Relaxed structures: WZnAl2

In WZnAl2, a fraction x of the Zn atoms was replaced by Cd. Every composition used one cell of 12 atoms with 3 of these sites, and the atoms and the lattice relaxed.

WZnAl2 (Fmmm), relaxed in r2SCAN (our DFT code):
{"group": "Fmmm", "cell": {"a": 5.322, "b": 5.323, "c": 8.237}, "sites": [["Al", "8f", 0.25, 0.25, 0.25], ["W", "4a", 0, 0, 0], ["Zn", "4b", 0, 0, 0.5]]}

WZnAl2 (started in Fmmm), relaxed in PBEsol (our DFT code) (doubtful: it relaxed to a cell whose proportions differ from the given one's by over 8%):
{"group": "I4/mmm", "cell": {"a": 3.752, "c": 8.235}, "sites": [["Al", "4d", 0, 0.5, 0.25], ["W", "2a", 0, 0, 0], ["Zn", "2b", 0, 0, 0.5]]}

WZnAl2 (started in Fmmm), relaxed in vdW-DF3-opt2 (Quantum ESPRESSO):
{"group": "I4/mmm", "cell": {"a": 3.764, "c": 8.264}, "sites": [["Al", "4d", 0, 0.5, 0.25], ["W", "2a", 0, 0, 0], ["Zn", "2b", 0, 0, 0.5]]}

WZnAl2 (Fmmm), relaxed in r2SCAN+SOC (our DFT code):
{"group": "Fmmm", "cell": {"a": 5.323, "b": 5.325, "c": 8.231}, "sites": [["Al", "8f", 0.25, 0.25, 0.25], ["W", "4a", 0, 0, 0], ["Zn", "4b", 0, 0, 0.5]]}

WZnAl2 (Fmmm), relaxed in HSE06 (our DFT code):
{"group": "Fmmm", "cell": {"a": 5.331, "b": 5.333, "c": 8.25}, "sites": [["Al", "8f", 0.25, 0.25, 0.25], ["W", "4a", 0, 0, 0], ["Zn", "4b", 0, 0, 0.5]]}

WZnAl2 (Fmmm), relaxed in HSE12s (our DFT code):
{"group": "Fmmm", "cell": {"a": 5.33, "b": 5.332, "c": 8.239}, "sites": [["Al", "8f", 0.25, 0.25, 0.25], ["W", "4a", 0, 0, 0], ["Zn", "4b", 0, 0, 0.5]]}

WZnAl2 (Fmmm), relaxed in optB88-vdW (CP2K):
{"group": "Fmmm", "cell": {"a": 5.37, "b": 5.371, "c": 8.325}, "sites": [["Al", "8f", 0.25, 0.25, 0.25], ["W", "4a", 0, 0, 0], ["Zn", "4b", 0, 0, 0.5]]}

W3Zn2CdAl6 (Fmmm), relaxed in vdW-DF3-opt2 (Quantum ESPRESSO):
{"group": "Fmmm", "cell": {"a": 5.417, "b": 8.306, "c": 16.223}, "sites": [["Al", "8f", 0.25, 0.25, 0.25], ["Al", "16j", 0.25, 0.25, 0.0855], ["Cd", "4b", 0, 0, 0.5], ["W", "4a", 0, 0, 0], ["W", "8i", 0, 0, 0.329], ["Zn", "8i", 0, 0, 0.1653]]}

W3Zn2CdAl6 (Fmmm), relaxed in r2SCAN+SOC (our DFT code):
{"group": "Fmmm", "cell": {"a": 5.417, "b": 8.272, "c": 16.225}, "sites": [["Al", "8f", 0.25, 0.25, 0.25], ["Al", "16j", 0.25, 0.25, 0.0855], ["Cd", "4a", 0, 0, 0], ["W", "4b", 0, 0, 0.5], ["W", "8i", 0, 0, 0.1707], ["Zn", "8i", 0, 0, 0.3345]]}

W3Zn2CdAl6 (Fmmm), relaxed in HSE06 (our DFT code):
{"group": "Fmmm", "cell": {"a": 5.421, "b": 8.29, "c": 16.235}, "sites": [["Al", "8f", 0.25, 0.25, 0.25], ["Al", "16j", 0.25, 0.25, 0.0854], ["Cd", "4a", 0, 0, 0], ["W", "4b", 0, 0, 0.5], ["W", "8i", 0, 0, 0.1704], ["Zn", "8i", 0, 0, 0.3343]]}

W3Zn2CdAl6 (Fmmm), relaxed in HSE12s (our DFT code):
{"group": "Fmmm", "cell": {"a": 5.42, "b": 8.278, "c": 16.233}, "sites": [["Al", "8f", 0.25, 0.25, 0.25], ["Al", "16j", 0.25, 0.25, 0.0854], ["Cd", "4a", 0, 0, 0], ["W", "4b", 0, 0, 0.5], ["W", "8i", 0, 0, 0.1703], ["Zn", "8i", 0, 0, 0.3343]]}

W3Zn2CdAl6 (Fmmm), relaxed in optB88-vdW (CP2K):
{"group": "Fmmm", "cell": {"a": 5.466, "b": 8.367, "c": 16.369}, "sites": [["Al", "8f", 0.25, 0.25, 0.25], ["Al", "16j", 0.25, 0.25, 0.0855], ["Cd", "4a", 0, 0, 0], ["W", "4b", 0, 0, 0.5], ["W", "8i", 0, 0, 0.1709], ["Zn", "8i", 0, 0, 0.3344]]}

W3ZnCd2Al6 (Fmmm), relaxed in PBEsol (our DFT code) (doubtful: it relaxed to a cell whose proportions differ from the given one's by over 8%):
{"group": "Fmmm", "cell": {"a": 5.475, "b": 8.315, "c": 16.404}, "sites": [["Al", "8f", 0.25, 0.25, 0.25], ["Al", "16j", 0.25, 0.25, 0.0814], ["Cd", "8i", 0, 0, 0.3314], ["W", "4b", 0, 0, 0.5], ["W", "8i", 0, 0, 0.1617], ["Zn", "4a", 0, 0, 0]]}

W3ZnCd2Al6 (Fmmm), relaxed in r2SCAN+SOC (our DFT code):
{"group": "Fmmm", "cell": {"a": 5.499, "b": 8.312, "c": 16.476}, "sites": [["Al", "8f", 0.25, 0.25, 0.25], ["Al", "16j", 0.25, 0.25, 0.0813], ["Cd", "8i", 0, 0, 0.1684], ["W", "4a", 0, 0, 0], ["W", "8i", 0, 0, 0.3381], ["Zn", "4b", 0, 0, 0.5]]}

W3ZnCd2Al6 (Fmmm), relaxed in HSE06 (our DFT code):
{"group": "Fmmm", "cell": {"a": 5.499, "b": 8.329, "c": 16.475}, "sites": [["Al", "8f", 0.25, 0.25, 0.25], ["Al", "16j", 0.25, 0.25, 0.0814], ["Cd", "8i", 0, 0, 0.3319], ["W", "4b", 0, 0, 0.5], ["W", "8i", 0, 0, 0.1624], ["Zn", "4a", 0, 0, 0]]}

W3ZnCd2Al6 (Fmmm), relaxed in optB88-vdW (CP2K):
{"group": "Fmmm", "cell": {"a": 5.55, "b": 8.41, "c": 16.625}, "sites": [["Al", "8f", 0.25, 0.25, 0.25], ["Al", "16j", 0.25, 0.25, 0.0813], ["Cd", "8i", 0, 0, 0.3314], ["W", "4b", 0, 0, 0.5], ["W", "8i", 0, 0, 0.1616], ["Zn", "4a", 0, 0, 0]]}

WCdAl2 (I4/mmm), relaxed in r2SCAN (our DFT code):
{"group": "I4/mmm", "cell": {"a": 3.943, "c": 8.354}, "sites": [["Al", "4d", 0, 0.5, 0.25], ["Cd", "2b", 0, 0, 0.5], ["W", "2a", 0, 0, 0]]}

WCdAl2 (started in I4/mmm), relaxed in PBEsol (our DFT code) (doubtful: it relaxed to a cell whose proportions differ from the given one's by over 8%):
{"group": "Fmmm", "cell": {"a": 5.551, "b": 5.552, "c": 8.345}, "sites": [["Al", "8f", 0.25, 0.25, 0.25], ["Cd", "4b", 0, 0, 0.5], ["W", "4a", 0, 0, 0]]}

WCdAl2 (started in I4/mmm), relaxed in vdW-DF3-opt2 (Quantum ESPRESSO):
{"group": "Fmmm", "cell": {"a": 5.579, "b": 5.579, "c": 8.379}, "sites": [["Al", "8f", 0.25, 0.25, 0.25], ["Cd", "4b", 0, 0, 0.5], ["W", "4a", 0, 0, 0]]}

WCdAl2 (I4/mmm), relaxed in r2SCAN+SOC (our DFT code):
{"group": "I4/mmm", "cell": {"a": 3.944, "c": 8.345}, "sites": [["Al", "4d", 0, 0.5, 0.25], ["Cd", "2b", 0, 0, 0.5], ["W", "2a", 0, 0, 0]]}

WCdAl2 (I4/mmm), relaxed in HSE06 (our DFT code):
{"group": "I4/mmm", "cell": {"a": 3.941, "c": 8.364}, "sites": [["Al", "4d", 0, 0.5, 0.25], ["Cd", "2b", 0, 0, 0.5], ["W", "2a", 0, 0, 0]]}

WCdAl2 (started in I4/mmm), relaxed in optB88-vdW (CP2K):
{"group": "Fmmm", "cell": {"a": 5.63, "b": 5.631, "c": 8.442}, "sites": [["Al", "8f", 0.25, 0.25, 0.25], ["Cd", "4b", 0, 0, 0.5], ["W", "4a", 0, 0, 0]]}
